Crystal record: Sr2Ca2Fe9O17 (C2)

The starting structure is that of Ca4Fe9O17 (C2), with the Ca on one of its sites replaced by Sr.

VASP relaxed the atoms and the lattice in PBE+U, with PBE PAW potentials (O, Ca_pv, Fe_pv, Sr_sv), a 520 eV cutoff, Gaussian smearing of 0.05 eV, U = 5.3 eV on Fe d and 4×4×2 k-points along the computed cell's own vectors. r2SCAN was run once at that geometry, with no U, from the same starting spins. The spins are collinear and spin–orbit coupling is left out, so no moment has an orbital part. An atom's moment is the part within a sphere round it, so the atoms' moments needn't add up to the cell's. In a test, such moments on V to Ni lay typically 0.2 to 0.4 μB from measured ordered moments. In a test, a search of spin orders like the one below ended with antiparallel spins for three in four known antiferromagnets, and with parallel ones for seven in eight ferromagnets.

Computing times, on virtual CPUs of a shared Intel Xeon server
Method | k-points | Work | Runs | Total CPU time
PBE+U (VASP) | 4×4×2 | 1 cell of 30 atoms, relaxed | 11 | 15 h
r2SCAN (VASP) | 4×4×2 | 1 cell of 30 atoms, fixed geometry | 1 | 3 h
A total includes any relaxation, mostly from another method's geometry, and further runs for band edges, spin states, other properties or references, whose cells and meshes can differ.

The PBE+U formation energy is against the pure elements, each relaxed by the same method but with no U on Fe. It includes the fitted corrections of Wang et al. (2021) that the Materials Project uses: −0.687 eV for each O and −2.256 eV for each Fe. In a test on known compounds, such values lay typically 0.05 eV per atom from measured enthalpies, and over 0.18 in one case of ten. It doesn't show whether the crystal is stable against other compounds.

The crystal is monoclinic (C2). Its 30-atom cell in JSON:
{"lattice_angstrom": [[5.3382, -3.0706, 0.0021], [5.3382, 3.0706, 0.0021], [-1.7543, 0.0, 11.5132]], "species": ["O", "O", "O", "O", "O", "O", "O", "O", "O", "O", "O", "O", "O", "O", "O", "O", "O", "Ca", "Ca", "Fe", "Fe", "Fe", "Fe", "Fe", "Fe", "Fe", "Fe", "Fe", "Sr", "Sr"], "fractional": [[0.8334, 0.8385, 0.9795], [0.1615, 0.1666, 0.0205], [0.8585, 0.1209, 0.8243], [0.8791, 0.1415, 0.1757], [0.1215, 0.4324, 0.825], [0.5676, 0.8785, 0.175], [0.434, 0.8595, 0.8258], [0.1405, 0.566, 0.1742], [0.5166, 0.4834, 0.0], [0.598, 0.0942, 0.5923], [0.9058, 0.402, 0.4077], [0.0928, 0.6105, 0.5923], [0.3895, 0.9072, 0.4077], [0.9, 0.9035, 0.401], [0.0965, 0.1, 0.599], [0.4035, 0.3966, 0.4091], [0.6034, 0.5965, 0.5909], [0.2056, 0.2062, 0.242], [0.7938, 0.7944, 0.758], [0.5018, 0.8462, 0.0004], [0.1538, 0.4982, 0.9996], [0.8458, 0.1542, 0.0], [0.1298, 0.1286, 0.7718], [0.8714, 0.8702, 0.2282], [0.7456, 0.7516, 0.492], [0.2484, 0.2544, 0.508], [0.2513, 0.7487, 0.5], [0.7483, 0.2517, 0.5], [0.461, 0.4617, 0.7594], [0.5383, 0.539, 0.2406]]}

Spin moments in μB, in the same order of atoms:
PBE+U: 0.01 0.01 −0.20 −0.20 −0.09 −0.09 −0.09 −0.09 0.00 0.27 0.27 0.27 0.27 0.14 0.14 0.29 0.29 −0.01 −0.01 3.97 3.97 −4.22 −4.18 −4.18 4.29 4.29 4.29 4.29 0.00 0.00
r2SCAN: 0.05 0.05 −0.26 −0.26 −0.07 −0.07 −0.07 −0.07 0.03 0.32 0.32 0.32 0.32 0.11 0.11 0.34 0.34 −0.01 −0.01 3.87 3.87 −4.00 −3.94 −3.94 4.08 4.08 4.09 4.08 0.00 0.00

Net spin moment of the 30-atom cell: PBE+U gives 14.00 μB, r2SCAN gives 14.00 μB
Formation energy: PBE+U gives −2.120 eV/atom
Volume: PBE+U gives 12.58 Å³ per atom

In PBE+U the state given has antiparallel spins that don't cancel, and a gap at the computed k-points. Its spins started with sizes of 5 μB on Fe. The crystal was first relaxed from a start with parallel spins, and two other patterns of signs were then tried at that geometry. The lower lay 72 meV per atom of Fe below the first state, so it was relaxed in its turn and is the one given. The first had parallel spins, with a net moment of 44.00 μB for this cell. An order that wasn't tried may lie lower. The relaxation kept the symmetry of the atoms and their starting spins. Any distortions of under 0.02 Å were then averaged out.